Relaxed structures: Ag2CdSnSTe3

A uniaxial stress strained Ag2CdSnSTe3 along [010]. Positive strain is tensile. Indices refer to the conventional cell of the ordered crystal (Cm). The atoms and the rest of the lattice relaxed, so that the only stress is the imposed one.

Ag2CdSnSTe3 (Cm), relaxed in vdW-DF2 (VASP):
{"group": "Cm", "cell": {"a": 9.14, "b": 9.351, "c": 7.989, "beta": 124.18}, "sites": [["Ag", "4b", 0.0037, 0.2233, 0], ["Cd", "2a", 0.0218, 0.5, 0.5367], ["S", "2a", 0.3812, 0.5, 0.7573], ["Sn", "2a", 0.4971, 0.5, 0.5305], ["Te", "2a", 0.3823, 0, 0.7965], ["Te", "4b", 0.3839, 0.2529, 0.268]]}

Ag2CdSnSTe3 (Cm), relaxed in r2SCAN+rVV10 (our DFT code):
{"group": "Cm", "cell": {"a": 8.719, "b": 8.919, "c": 7.635, "beta": 124.18}, "sites": [["Ag", "4b", 0.0048, 0.2224, 0.9991], ["Cd", "2a", 0.0214, 0.5, 0.5397], ["S", "2a", 0.38, 0.5, 0.7576], ["Sn", "2a", 0.4956, 0.5, 0.5285], ["Te", "2a", 0.3812, 0, 0.7986], ["Te", "4b", 0.3848, 0.2521, 0.2672]]}

Ag2CdSnSTe3 (Cm), -1% uniaxial strain along [010], relaxed in r2SCAN (our DFT code):
{"group": "Cm", "cell": {"a": 8.781, "b": 8.88, "c": 7.725, "beta": 123.97}, "sites": [["Ag", "4b", 0.0036, 0.2229, 0.0018], ["Cd", "2a", 0.0248, 0.5, 0.5395], ["S", "2a", 0.3819, 0.5, 0.7564], ["Sn", "2a", 0.4971, 0.5, 0.5293], ["Te", "2a", 0.3804, 0, 0.7936], ["Te", "4b", 0.383, 0.2523, 0.2673]]}

Ag2CdSnSTe3 (Cm), -1% uniaxial strain along [010], relaxed in PBEsol (our DFT code):
{"group": "Cm", "cell": {"a": 8.723, "b": 8.809, "c": 7.603, "beta": 124.31}, "sites": [["Ag", "4b", 0.0045, 0.2237, 0.0012], ["Cd", "2a", 0.0247, 0.5, 0.5404], ["S", "2a", 0.3818, 0.5, 0.7633], ["Sn", "2a", 0.4956, 0.5, 0.5292], ["Te", "2a", 0.3835, 0, 0.7979], ["Te", "4b", 0.3814, 0.2501, 0.2619]]}

Ag2CdSnSTe3 (Cm), -1% uniaxial strain along [010], relaxed in r2SCAN+rVV10 (our DFT code):
{"group": "Cm", "cell": {"a": 8.72, "b": 8.83, "c": 7.671, "beta": 123.98}, "sites": [["Ag", "4b", 0.0061, 0.2216, 0.0011], ["Cd", "2a", 0.0217, 0.5, 0.5408], ["S", "2a", 0.3791, 0.5, 0.7558], ["Sn", "2a", 0.4954, 0.5, 0.5285], ["Te", "2a", 0.3799, 0, 0.7968], ["Te", "4b", 0.3846, 0.2516, 0.2664]]}

Ag2CdSnSTe3 (Cm), -2% uniaxial strain along [010], relaxed in r2SCAN (our DFT code):
{"group": "Cm", "cell": {"a": 8.782, "b": 8.79, "c": 7.761, "beta": 123.79}, "sites": [["Ag", "4b", 0.0045, 0.2222, 0.0037], ["Cd", "2a", 0.0256, 0.5, 0.5406], ["S", "2a", 0.3813, 0.5, 0.7549], ["Sn", "2a", 0.4972, 0.5, 0.5291], ["Te", "2a", 0.3794, 0, 0.7918], ["Te", "4b", 0.3825, 0.2517, 0.2665]]}

Ag2CdSnSTe3 (Cm), -2% uniaxial strain along [010], relaxed in PBEsol (our DFT code):
{"group": "Cm", "cell": {"a": 8.724, "b": 8.72, "c": 7.639, "beta": 124.11}, "sites": [["Ag", "4b", 0.0054, 0.2232, 0.0032], ["Cd", "2a", 0.0255, 0.5, 0.5415], ["S", "2a", 0.3812, 0.5, 0.7618], ["Sn", "2a", 0.4956, 0.5, 0.5292], ["Te", "2a", 0.3825, 0, 0.796], ["Te", "4b", 0.381, 0.2496, 0.2611]]}

Ag2CdSnSTe3 (Cm), -2% uniaxial strain along [010], relaxed in r2SCAN+rVV10 (our DFT code):
{"group": "Cm", "cell": {"a": 8.721, "b": 8.74, "c": 7.708, "beta": 123.78}, "sites": [["Ag", "4b", 0.0071, 0.2207, 0.0032], ["Cd", "2a", 0.0223, 0.5, 0.5421], ["S", "2a", 0.3784, 0.5, 0.7541], ["Sn", "2a", 0.4953, 0.5, 0.5283], ["Te", "2a", 0.3789, 0, 0.7951], ["Te", "4b", 0.3842, 0.251, 0.2656]]}

Ag2CdSnSTe3 (Cm), -3% uniaxial strain along [010], relaxed in r2SCAN (our DFT code):
{"group": "Cm", "cell": {"a": 8.784, "b": 8.701, "c": 7.796, "beta": 123.61}, "sites": [["Ag", "4b", 0.0054, 0.2213, 0.0056], ["Cd", "2a", 0.0262, 0.5, 0.5419], ["S", "2a", 0.3807, 0.5, 0.7533], ["Sn", "2a", 0.4971, 0.5, 0.5289], ["Te", "2a", 0.3784, 0, 0.7902], ["Te", "4b", 0.3821, 0.2511, 0.2657]]}

Ag2CdSnSTe3 (Cm), -3% uniaxial strain along [010], relaxed in PBEsol (our DFT code):
{"group": "Cm", "cell": {"a": 8.726, "b": 8.631, "c": 7.676, "beta": 123.92}, "sites": [["Ag", "4b", 0.0062, 0.2224, 0.0051], ["Cd", "2a", 0.0263, 0.5, 0.5426], ["S", "2a", 0.3806, 0.5, 0.7601], ["Sn", "2a", 0.4957, 0.5, 0.5291], ["Te", "2a", 0.3816, 0, 0.7942], ["Te", "4b", 0.3804, 0.249, 0.2603]]}

Ag2CdSnSTe3 (Cm), -3% uniaxial strain along [010], relaxed in vdW-DF2 (VASP):
{"group": "Cm", "cell": {"a": 9.139, "b": 9.071, "c": 8.099, "beta": 123.6}, "sites": [["Ag", "4b", 0.006, 0.2222, 0.0055], ["Cd", "2a", 0.0242, 0.5, 0.5396], ["S", "2a", 0.3798, 0.5, 0.7534], ["Sn", "2a", 0.497, 0.5, 0.5304], ["Te", "2a", 0.3794, 0, 0.7908], ["Te", "4b", 0.3825, 0.2514, 0.2659]]}

Ag2CdSnSTe3 (Cm), -3% uniaxial strain along [010], relaxed in r2SCAN+rVV10 (our DFT code):
{"group": "Cm", "cell": {"a": 8.723, "b": 8.651, "c": 7.745, "beta": 123.58}, "sites": [["Ag", "4b", 0.0076, 0.2197, 0.0052], ["Cd", "2a", 0.0236, 0.5, 0.5434], ["S", "2a", 0.3782, 0.5, 0.7524], ["Sn", "2a", 0.4957, 0.5, 0.528], ["Te", "2a", 0.3782, 0, 0.7934], ["Te", "4b", 0.3833, 0.2502, 0.2647]]}

Ag2CdSnSTe3 (Cm), -3% uniaxial strain along [010], other dimensions held, relaxed in r2SCAN (our DFT code):
{"group": "Cm", "cell": {"a": 8.78, "b": 8.701, "c": 7.688, "beta": 124.17}, "sites": [["Ag", "4b", 0.0079, 0.2206, 0.0051], ["Cd", "2a", 0.0232, 0.5, 0.5434], ["S", "2a", 0.3782, 0.5, 0.7528], ["Sn", "2a", 0.4953, 0.5, 0.5285], ["Te", "2a", 0.378, 0, 0.7937], ["Te", "4b", 0.3835, 0.2507, 0.2642]]}

Ag2CdSnSTe3 (Cm), -3% uniaxial strain along [010], other dimensions held, relaxed in PBEsol (our DFT code):
{"group": "Cm", "cell": {"a": 8.722, "b": 8.631, "c": 7.567, "beta": 124.51}, "sites": [["Ag", "4b", 0.01, 0.2214, 0.0042], ["Cd", "2a", 0.0214, 0.5, 0.5442], ["S", "2a", 0.3765, 0.5, 0.7588], ["Sn", "2a", 0.4929, 0.5, 0.5287], ["Te", "2a", 0.3801, 0, 0.7985], ["Te", "4b", 0.3833, 0.2487, 0.2592]]}

Ag2CdSnSTe3 (Cm), -3% uniaxial strain along [010], other dimensions held, relaxed in r2SCAN+rVV10 (our DFT code):
{"group": "Cm", "cell": {"a": 8.719, "b": 8.651, "c": 7.634, "beta": 124.19}, "sites": [["Ag", "4b", 0.0128, 0.2184, 0.0041], ["Cd", "2a", 0.0167, 0.5, 0.5448], ["S", "2a", 0.3727, 0.5, 0.7509], ["Sn", "2a", 0.492, 0.5, 0.5277], ["Te", "2a", 0.3762, 0, 0.7986], ["Te", "4b", 0.3872, 0.2501, 0.2635]]}
